Relaxed structures: Ta4FeCo

Superlattices of Ta4FeCo and Zr4FeCo were built with (001) interfaces. Each has n planes of Ta and then n of Zr, and n was varied. Each stands free: its atoms and lattice relaxed, so the two kinds of layer share one in-plane lattice. The two pure crystals are given unstrained, in the same structure.

Zr2Ta2FeCo (P4212), 1 + 1 superlattice, relaxed in PBEsol (VASP):
{"group": "P42_12", "cell": {"a": 6.105, "c": 5.234}, "sites": [["Co", "2c", 0, 0.5, 0.7455], ["Fe", "2c", 0, 0.5, 0.2664], ["Ta", "4f", 0.1667, 0.1667, 0.5], ["Zr", "4e", 0.1652, 0.8348, 0]]}

Zr2Ta2FeCo (P422), 2 + 2 superlattice, relaxed in PBEsol (VASP):
{"group": "P422", "cell": {"a": 6.112, "c": 10.492}, "sites": [["Co", "1a", 0, 0, 0], ["Co", "1b", 0, 0, 0.5], ["Co", "2h", 0.5, 0.5, 0.2624], ["Fe", "1c", 0.5, 0.5, 0], ["Fe", "1d", 0.5, 0.5, 0.5], ["Fe", "2g", 0, 0, 0.2624], ["Ta", "8p", 0.1618, 0.3368, 0.6155], ["Zr", "8p", 0.1715, 0.3295, 0.1343]]}

Zr4FeCo (I422), relaxed in r2SCAN (VASP):
{"group": "I422", "cell": {"a": 6.257, "c": 5.671}, "sites": [["Co", "2b", 0, 0, 0.5], ["Fe", "2a", 0, 0, 0], ["Zr", "8j", 0.1788, 0.3212, 0.75]]}

Zr4FeCo (I422), relaxed in PBEsol (VASP):
{"group": "I422", "cell": {"a": 6.211, "c": 5.563}, "sites": [["Co", "2b", 0, 0, 0.5], ["Fe", "2a", 0, 0, 0], ["Zr", "8j", 0.1768, 0.3232, 0.75]]}
